Relaxed structures: AgHg2InSe4

In AgHg2InSe4, a fraction x of the In atoms was replaced by Ga. Every composition used one cell of 16 atoms with 2 of these sites, and the atoms and the lattice relaxed.

Ag2Hg4InGaSe8 (Pm), relaxed in PBEsol (VASP):
{"group": "Pm", "cell": {"a": 7.378, "b": 8.511, "c": 7.395, "beta": 109.52}, "sites": [["Ag", "2c", 0.5128, 0.2439, 0.0031], ["Ga", "1a", 0.5055, 0, 0.5041], ["Hg", "1a", 0.9802, 0, 0.9767], ["Hg", "1b", 0.511, 0.5, 0.513], ["Hg", "2c", 0.995, 0.2428, 0.5067], ["In", "1b", 0.9898, 0.5, 0.9916], ["Se", "1a", 0.148, 0, 0.3735], ["Se", "1a", 0.6044, 0, 0.8488], ["Se", "1b", 0.1197, 0.5, 0.37], ["Se", "1b", 0.622, 0.5, 0.8884], ["Se", "2c", 0.1388, 0.2544, 0.8844], ["Se", "2c", 0.6132, 0.233, 0.3728]]}

AgHg2GaSe4 (Ama2), relaxed in PBEsol (VASP):
{"group": "Ama2", "cell": {"a": 8.432, "b": 8.444, "c": 11.95}, "sites": [["Ag", "4a", 0, 0, 0.5051], ["Ga", "4b", 0.25, 0.2568, 0.2502], ["Hg", "4a", 0, 0, 0.9937], ["Hg", "4b", 0.25, 0.2342, 0.75], ["Se", "4b", 0.25, 0.0145, 0.1336], ["Se", "4b", 0.25, 0.4785, 0.1258], ["Se", "8c", 0.0173, 0.2402, 0.3708]]}
